Crystal record: HfZr3Mo6Cr2 (R3m)

This crystal was modelled from Hf2Mo3Cr (R-3m) by replacing 75% of the Hf by Zr in an ordered pattern.

We optimised the atoms and lattice with plane-wave r2SCAN, keeping the symmetry. For comparison we relaxed it with PBEsol and the machine-learned potential MACE-MPA-0.

Computing times, on virtual CPUs of a shared AMD EPYC server
Method | k-points | One run
r2SCAN | 6×6×6 | 1.7 min on 1 CPU
PBEsol | 6×6×6 | 52 s on 1 CPU
MACE-MPA-0 | n/a | under 1 s on 1 CPU
One run is the wall time to compute the 12-atom cell from scratch, at fixed geometry with those k-points, plus any analysis of its bands, orbitals and charges, which differs between methods.

The properties listed below are for a state with no moment on Cr. The density of states is a broadened average over interpolated bands, and can be 20% or more from the value at the Fermi level itself.

Property | r2SCAN | PBEsol | MACE-MPA-0
Formation energy (eV/atom) | −0.056 | −0.104 | −0.107
Volume per atom (Å³) | 17.35 | 16.94 | 17.44
Bulk modulus (GPa) | n/a | 202 | 170
Density of states within 0.4 eV of E_F (states/eV per atom) | 0.62 | 0.68 | n/a
Shear modulus (GPa) | n/a | 62 | 64
Debye temperature from elasticity (K) | n/a | 339 | 343

It has no band gap in r2SCAN, and the states at the Fermi level are mainly Mo d, Cr d and Zr d.

At 0 K, r2SCAN finds no imaginary vibration at the zone centre.

Trigonal, R3m (No. 160, hexagonal axes), with a = 5.321 Å, c = 25.478 Å
Cr 3a (0, 0, 0.9999), 3a (0, 0, 0.5001)
Mo 9b (0.1666, 0.3331, 0.0837), 9b (0.5001, 0.0003, 0.2497)
Zr 3a (0, 0, 0.1869), 3a (0, 0, 0.6872), 3a (0, 0, 0.3130)
Hf 3a (0, 0, 0.8128)